Mg2Y3Li (P4/mmm)

Mg2Y3Li was modelled from Mg2Y3Sc (P4/mmm) by replacing Sc by Li.

How was it computed?
The geometry is from r2SCAN (our DFT code, 500 eV cutoff) under symmetry constraints. Values from the hybrid HSE06 (our DFT code), PBEsol (our DFT code) and the machine-learned potential MACE-MPA-0 follow a separate relaxation.

Computing times, on virtual CPUs of a shared Intel Xeon server
Method | k-points | One run
r2SCAN (our DFT code) | 10×10×3 | 79 s on 1 CPU
PBEsol (our DFT code) | 10×10×3 | 58 s on 1 CPU
r2SCAN+rVV10 (VASP) | 10×10×3 | not given
rMS-RPBEl (VASP) | 10×10×3 | not given
HSE06 (our DFT code) | 8×8×3 | 85 s on 4 CPUs
MACE-MPA-0 | n/a | 1.1 s on 1 CPU
One run is the wall time to compute the 6-atom cell from scratch, at fixed geometry with those k-points, plus any analysis of its bands, orbitals and charges, which differs between methods.

HSE06 tends to make a metal's bands too wide and its moments too large, so a GGA is often nearer to measurement. The density of states is a broadened average over interpolated bands, and can be 20% or more from the value at the Fermi level itself.

Where are the atoms?
data_Mg2Y3Li
_symmetry_space_group_name_H-M 'P4/mmm'
_symmetry_Int_Tables_number 123
_cell_length_a 3.773
_cell_length_b 3.773
_cell_length_c 11.514
_cell_angle_alpha 90
_cell_angle_beta 90
_cell_angle_gamma 90
loop_
_atom_site_label
_atom_site_fract_x
_atom_site_fract_y
_atom_site_fract_z
Mg1 0.5 0.5 0.1658
Li1 0.5 0.5 0.5
Y1 0 0 0
Y2 0 0 0.3331

What does the calculation predict?
Property | r2SCAN | HSE06 | PBEsol | MACE-MPA-0
Formation energy (eV/atom) | −0.044 | −0.052 | −0.023 | −0.034
Volume per atom (Å³) | 27.31 | 27.39 | 26.04 | 27.00
Bulk modulus (GPa) | n/a | n/a | 39 | 37
Density of states at E_F (states/eV per atom) | 1.15 | 0.98 | 1.15 | n/a
Shear modulus (GPa) | n/a | n/a | 23 | 24
Debye temperature from elasticity (K) | n/a | n/a | 289 | 298
Highest phonon at Γ (cm⁻¹) | 313 | 314 | 310 | 271

It has no band gap in r2SCAN, and the states at the Fermi level are mainly Y d. It has none in HSE06 either.

What is known of its stability?
At 0 K, r2SCAN finds no imaginary vibration at the zone centre.